Relaxed structures: ScAgS2

Shear strain was applied to ScAgS2 between [0001] and [11-20]. The strain is the decrease of the right angle between them, in hundredths of a radian. Indices refer to the conventional cell of the ordered crystal (R3m). Only the atoms relaxed in the strained cells.

ScAgS2 (R3m), +1.5% shear strain between [0001] and [11-20], relaxed in PBEsol (GPAW):
4
Lattice="-0.0139 -1.8499 3.2042 -0.0139 -1.8499 -3.2042 6.774 1.9006 -1.0681" pbc="T T T"
S 1.505 -1.847 -1.068
Sc -0.018 -3.689 0
Ag 3.034 -0.011 -0.001
S 5.423 0.071 0

ScAgS2 (R3m), +3% shear strain between [0001] and [11-20], relaxed in PBEsol (GPAW):
4
Lattice="-0.0278 -1.8499 3.2042 -0.0278 -1.8499 -3.2042 6.7879 1.9512 -1.0681" pbc="T T T"
S 1.491 -1.845 -1.068
Sc -0.046 -3.678 0.001
Ag 3.035 -0.021 -0.002
S 5.422 0.143 0.001

ScAgS2 (R3m), +4.5% shear strain between [0001] and [11-20], relaxed in PBEsol (GPAW):
4
Lattice="-0.0417 -1.8499 3.2042 -0.0417 -1.8499 -3.2042 6.8018 2.0019 -1.0681" pbc="T T T"
S 1.477 -1.842 -1.068
Sc -0.075 -3.666 0.002
Ag 3.038 -0.031 -0.004
S 5.42 0.214 0.002
